Crystal record: SrCa3Ag3Pd (Pmm2)

This crystal was built from SrCa3Pd4 (P4/mmm) by replacing 75% of the Pd by Ag in an ordered pattern.

How was it computed?
The geometry is from r2SCAN (VASP, 450 eV cutoff) under symmetry constraints. Values from PBEsol (VASP) and the machine-learned potential MACE-MPA-0 follow a separate relaxation.

Computing times, on virtual CPUs of a shared Intel Xeon server
Method | k-points | One run
r2SCAN (VASP) | 8×8×5 | not given
r2SCAN (GPAW) | 8×8×5 | 7.3 min on 8 CPUs
PBEsol (VASP) | 8×8×5 | not given
MACE-MPA-0 | n/a | under 1 s on 1 CPU
One run is the wall time to compute the 8-atom cell from scratch, at fixed geometry with those k-points, plus any analysis of its bands, orbitals and charges, which differs between methods.

The density of states is a broadened average over interpolated bands, and can be 20% or more from the value at the Fermi level itself.

What does the calculation predict?
Property | Method and value
Formation energy (eV/atom) | r2SCAN gives −0.354, PBEsol gives −0.340, MACE-MPA-0 gives −0.393
Volume per atom (Å³) | r2SCAN gives 25.32, PBEsol gives 24.36, MACE-MPA-0 gives 25.96
Bulk modulus (GPa) | MACE-MPA-0 gives 33
Density of states within 0.4 eV of E_F (states/eV per atom) | r2SCAN gives 0.56, PBEsol gives 0.57

It has no band gap in r2SCAN.

What is known of its stability?
At 0 K, MACE-MPA-0 finds no imaginary vibration in a supercell of 64 atoms. Its r2SCAN energy of mixing from SrCa3Pd4 and SrCa3Ag4 in the P4/mmm structure is −3 meV/atom.

Where are the atoms?
data_SrCa3Ag3Pd
_symmetry_space_group_name_H-M 'Pmm2'
_symmetry_Int_Tables_number 25
_cell_length_a 5.216
_cell_length_b 5.255
_cell_length_c 7.39
_cell_angle_alpha 90
_cell_angle_beta 90
_cell_angle_gamma 90
loop_
_atom_site_label
_atom_site_fract_x
_atom_site_fract_y
_atom_site_fract_z
Ca1 0 0 0.5076
Ca2 0.5 0.5 0.9925
Ca3 0.5 0.5 0.5062
Sr1 0 0 0.9944
Ag1 0 0.5 0.2649
Ag2 0 0.5 0.7355
Ag3 0.5 0 0.2697
Pd1 0.5 0 0.7293